Relaxed structures: MgY2S3

One point defect at a time was put into MgY2S3: S vacancy (next to 6 Y); S vacancy (next to 3 Mg and 3 Y); Y interstitial. The perfect cell has 24 atoms. Its lattice was held, and the atoms relaxed.

A neutral S vacancy (next to 6 Y) in MgY2S3 (P-3m1), 24-atom cell, relaxed in r2SCAN:
{"group": "P-3m1", "cell": {"a": 7.648, "c": 9.538}, "sites": [["Mg", "1a", 0, 0, 0], ["Mg", "3e", 0, 0.5, 0], ["S", "2d", "1/3", "2/3", 0.1588], ["S", "3f", 0, 0.5, 0.5], ["S", "6i", 0.1673, 0.3346, 0.8488], ["Y", "2d", "1/3", "2/3", 0.6592], ["Y", "6i", 0.1661, 0.3322, 0.3406]]}

A neutral S vacancy (next to 6 Y) in MgY2S3 (P-3m1), 24-atom cell, relaxed in PBEsol:
{"group": "P-3m1", "cell": {"a": 7.564, "c": 9.461}, "sites": [["Mg", "1a", 0, 0, 0], ["Mg", "3e", 0, 0.5, 0], ["S", "2d", "1/3", "2/3", 0.1598], ["S", "3f", 0, 0.5, 0.5], ["S", "6i", 0.1671, 0.3342, 0.8473], ["Y", "2d", "1/3", "2/3", 0.6595], ["Y", "6i", 0.1669, 0.3337, 0.3398]]}

A neutral S vacancy (next to 3 Mg and 3 Y) in MgY2S3 (P-3m1), 24-atom cell, relaxed in r2SCAN:
{"group": "P3m1", "cell": {"a": 7.648, "c": 9.538}, "sites": [["Mg", "1b", "1/3", "2/3", 0.002], ["Mg", "3d", 0.3257, 0.1628, 0.9931], ["S", "1b", "1/3", "2/3", 0.5023], ["S", "1c", "2/3", "1/3", 0.1525], ["S", "3d", 0.0002, 0.5001, 0.8494], ["S", "3d", 0.165, 0.33, 0.1509], ["S", "3d", 0.3342, 0.1671, 0.5012], ["Y", "1a", 0, 0, 0.3417], ["Y", "1c", "2/3", "1/3", 0.6628], ["Y", "3d", 0.0008, 0.5004, 0.3391], ["Y", "3d", 0.1675, 0.335, 0.6636]]}

A neutral S vacancy (next to 3 Mg and 3 Y) in MgY2S3 (P-3m1), 24-atom cell, relaxed in PBEsol:
{"group": "P3m1", "cell": {"a": 7.564, "c": 9.461}, "sites": [["Mg", "1b", "1/3", "2/3", 0.0026], ["Mg", "3d", 0.3226, 0.1613, 0.9922], ["S", "1b", "1/3", "2/3", 0.5015], ["S", "1c", "2/3", "1/3", 0.1525], ["S", "3d", 0.0003, 0.5002, 0.8485], ["S", "3d", 0.165, 0.3301, 0.1525], ["S", "3d", 0.3338, 0.1669, 0.5018], ["Y", "1a", 0, 0, 0.3418], ["Y", "1c", "2/3", "1/3", 0.6633], ["Y", "3d", 0.0003, 0.5001, 0.3388], ["Y", "3d", 0.1687, 0.3374, 0.6631]]}

A neutral Y interstitial in MgY2S3 (P-3m1), 24-atom cell, relaxed in r2SCAN:
{"group": "P3m1", "cell": {"a": 7.648, "c": 9.538}, "sites": [["Mg", "1a", 0, 0, 0.7897], ["Mg", "3d", 0.5009, 0.0019, 0.0221], ["S", "1a", 0, 0, 0.5387], ["S", "1b", "1/3", "2/3", 0.1676], ["S", "1c", "2/3", "1/3", 0.8727], ["S", "3d", 0.0144, 0.5072, 0.5057], ["S", "3d", 0.17, 0.34, 0.8666], ["S", "3d", 0.3618, 0.1809, 0.1762], ["Y", "1a", 0, 0, 0.0735], ["Y", "1b", "1/3", "2/3", 0.6749], ["Y", "1c", "2/3", "1/3", 0.3645], ["Y", "3d", 0.1586, 0.3171, 0.3528], ["Y", "3d", 0.3779, 0.1889, 0.6657]]}

A neutral Y interstitial in MgY2S3 (P-3m1), 24-atom cell, relaxed in PBEsol:
{"group": "P3m1", "cell": {"a": 7.564, "c": 9.461}, "sites": [["Mg", "1a", 0, 0, 0.7881], ["Mg", "3d", 0.5007, 0.0014, 0.022], ["S", "1a", 0, 0, 0.5343], ["S", "1b", "1/3", "2/3", 0.1693], ["S", "1c", "2/3", "1/3", 0.8719], ["S", "3d", 0.0136, 0.5068, 0.5064], ["S", "3d", 0.171, 0.3421, 0.8667], ["S", "3d", 0.3605, 0.1802, 0.178], ["Y", "1a", 0, 0, 0.0711], ["Y", "1b", "1/3", "2/3", 0.676], ["Y", "1c", "2/3", "1/3", 0.3636], ["Y", "3d", 0.1601, 0.3202, 0.3521], ["Y", "3d", 0.3763, 0.1881, 0.6663]]}
